Relaxed structures: BaRuZnP

Films of BaRuZnP with (100) faces were cut to different thicknesses. Each has the bulk's composition, and bare surfaces. Indices refer to the conventional cell of the ordered crystal (P4/nmm). The in-plane lattice was held at the bulk's, and all atoms relaxed.

BaRuZnP (P4/nmm), relaxed in PBEsol:
{"group": "P4/nmm", "origin": 2, "cell": {"a": 3.966, "c": 11.73}, "sites": [["Ba", "2c", 0.25, 0.25, 0.7528], ["P", "2c", 0.25, 0.25, 0.1011], ["Ru", "2a", 0.25, 0.75, 0], ["Zn", "2b", 0.25, 0.75, 0.5]]}

The (100) surface of BaRuZnP (P4/nmm), 4.0 Å film, relaxed in r2SCAN:
8
Lattice="3.9998 0 0 0 11.9528 0 0 0 14.983" pbc="T T F"
P 2 10.978 6.366
Ru 0 0.017 6.544
Ba 2 2.618 6.515
Zn 0 5.338 7.17
Zn 2 6.615 7.813
Ru 2 11.936 8.439
Ba 0 9.335 8.468
P 0 0.974 8.617

The (100) surface of BaRuZnP (P4/nmm), 4.0 Å film, relaxed in PBEsol:
8
Lattice="3.9657 0 0 0 11.7302 0 0 0 14.983" pbc="T T F"
Ba 1.983 2.521 6.449
P 1.983 10.683 6.412
Ru 0 11.72 6.541
Zn 0 5.163 7.237
Zn 1.983 6.567 7.745
Ru 1.983 0.01 8.442
Ba 0 9.209 8.534
P 0 1.047 8.571

The (100) surface of BaRuZnP (P4/nmm), 5.9 Å film, relaxed in r2SCAN:
12
Lattice="3.9998 0 0 0 11.9528 0 0 0 16.9659" pbc="T T F"
Ba 2 2.7 6.248
P 2 11.016 6.435
Ru 0 0.133 6.549
Zn 0 5.407 7.232
Ru 2 0.164 8.483
P 0 1.36 8.483
Zn 2 6.251 8.483
Ba 0 9.246 8.483
Zn 0 5.407 9.734
Ru 0 0.133 10.417
P 2 11.016 10.531
Ba 2 2.7 10.718

The (100) surface of BaRuZnP (P4/nmm), 5.9 Å film, relaxed in PBEsol:
12
Lattice="3.9657 0 0 0 11.7302 0 0 0 16.9659" pbc="T T F"
Ba 1.983 2.624 6.234
P 1.983 10.806 6.433
Ru 0 0.149 6.557
Zn 0 5.251 7.243
Ru 1.983 0.174 8.483
P 0 1.391 8.483
Zn 1.983 6.178 8.483
Ba 0 9.097 8.483
Zn 0 5.251 9.723
Ru 0 0.149 10.409
P 1.983 10.806 10.533
Ba 1.983 2.624 10.732

The (100) surface of BaRuZnP (P4/nmm), 7.9 Å film, relaxed in r2SCAN:
16
Lattice="3.9998 0 0 0 11.9528 0 0 0 18.9489" pbc="T T F"
Ba 2 2.781 6.224
P 2 11.371 6.293
Ru 0 0.441 6.588
Ba 0 9.281 7.849
Ru 2 0.198 8.514
P 0 1.373 8.704
Zn 0 4.154 8.68
Zn 2 5.66 8.72
Zn 0 6.292 10.229
P 2 10.579 10.245
Zn 2 7.799 10.269
Ru 0 11.755 10.435
Ba 2 2.672 11.099
Ru 2 11.512 12.361
P 0 0.582 12.656
Ba 0 9.172 12.725

The (100) surface of BaRuZnP (P4/nmm), 7.9 Å film, relaxed in PBEsol:
16
Lattice="3.9657 0 0 0 11.7302 0 0 0 18.9489" pbc="T T F"
Ba 1.983 2.78 6.271
P 1.983 11.214 6.294
Ru 0 0.517 6.609
Ba 0 9.158 7.79
Ru 1.983 0.224 8.525
P 0 1.402 8.744
Zn 1.983 5.529 8.748
Zn 0 3.991 8.778
Zn 0 6.201 10.201
Zn 1.983 7.739 10.171
P 1.983 10.329 10.204
Ru 0 11.507 10.424
Ba 1.983 2.572 11.158
Ru 1.983 11.214 12.34
P 0 0.517 12.655
Ba 0 8.951 12.678
